Relaxed structures: WMo2Al

The amount of Hg in WMo2Al was varied, by putting it in place of one Al atom in cells of 32 and 16 atoms. In each cell the atoms and the lattice relaxed.

WMo2Al (Fm-3m), relaxed in r2SCAN (VASP):
{"group": "Fm-3m", "cell": {"a": 6.274}, "sites": [["Al", "4a", 0, 0, 0], ["Mo", "8c", 0.25, 0.25, 0.25], ["W", "4b", 0, 0, 0.5]]}

WMo2Al (Fm-3m), relaxed in PBEsol (GPAW):
{"group": "Fm-3m", "cell": {"a": 6.237}, "sites": [["Al", "4a", 0, 0, 0], ["Mo", "8c", 0.25, 0.25, 0.25], ["W", "4b", 0, 0, 0.5]]}

WMo2Al (Fm-3m), relaxed in SCAN (VASP):
{"group": "Fm-3m", "cell": {"a": 6.243}, "sites": [["Al", "4a", 0, 0, 0], ["Mo", "8c", 0.25, 0.25, 0.25], ["W", "4b", 0, 0, 0.5]]}

Hg substituting for Al in WMo2Al (Fm-3m), 12.5% Hg, relaxed in r2SCAN (VASP):
{"group": "Fm-3m", "cell": {"a": 12.592}, "sites": [["Al", "4b", 0, 0, 0.5], ["Al", "24d", 0, 0.25, 0.25], ["Hg", "4a", 0, 0, 0], ["Mo", "32f", 0.1257, 0.1257, 0.3743], ["Mo", "32f", 0.1276, 0.1276, 0.1276], ["W", "8c", 0.25, 0.25, 0.25], ["W", "24e", 0, 0, 0.2512]]}

Hg substituting for Al in WMo2Al (Fm-3m), 12.5% Hg, relaxed in PBEsol (GPAW):
{"group": "Fm-3m", "cell": {"a": 12.516}, "sites": [["Al", "4b", 0, 0, 0.5], ["Al", "24d", 0, 0.25, 0.25], ["Hg", "4a", 0, 0, 0], ["Mo", "32f", 0.1256, 0.1256, 0.3744], ["Mo", "32f", 0.1275, 0.1275, 0.1275], ["W", "8c", 0.25, 0.25, 0.25], ["W", "24e", 0, 0, 0.2512]]}

Hg substituting for Al in WMo2Al (Fm-3m), 25% Hg, relaxed in r2SCAN (VASP):
{"group": "Pm-3m", "cell": {"a": 6.316}, "sites": [["Al", "3c", 0, 0.5, 0.5], ["Hg", "1a", 0, 0, 0], ["Mo", "8g", 0.2561, 0.2561, 0.2561], ["W", "1b", 0.5, 0.5, 0.5], ["W", "3d", 0, 0, 0.5]]}

Hg substituting for Al in WMo2Al (Fm-3m), 25% Hg, relaxed in PBEsol (GPAW):
{"group": "Pm-3m", "cell": {"a": 6.276}, "sites": [["Al", "3c", 0, 0.5, 0.5], ["Hg", "1a", 0, 0, 0], ["Mo", "8g", 0.2557, 0.2557, 0.2557], ["W", "1b", 0.5, 0.5, 0.5], ["W", "3d", 0, 0, 0.5]]}

Hg substituting for Al in WMo2Al (Fm-3m), 25% Hg, relaxed in SCAN (VASP):
{"group": "Pm-3m", "cell": {"a": 6.28}, "sites": [["Al", "3c", 0, 0.5, 0.5], ["Hg", "1a", 0, 0, 0], ["Mo", "8g", 0.2558, 0.2558, 0.2558], ["W", "1b", 0.5, 0.5, 0.5], ["W", "3d", 0, 0, 0.5]]}
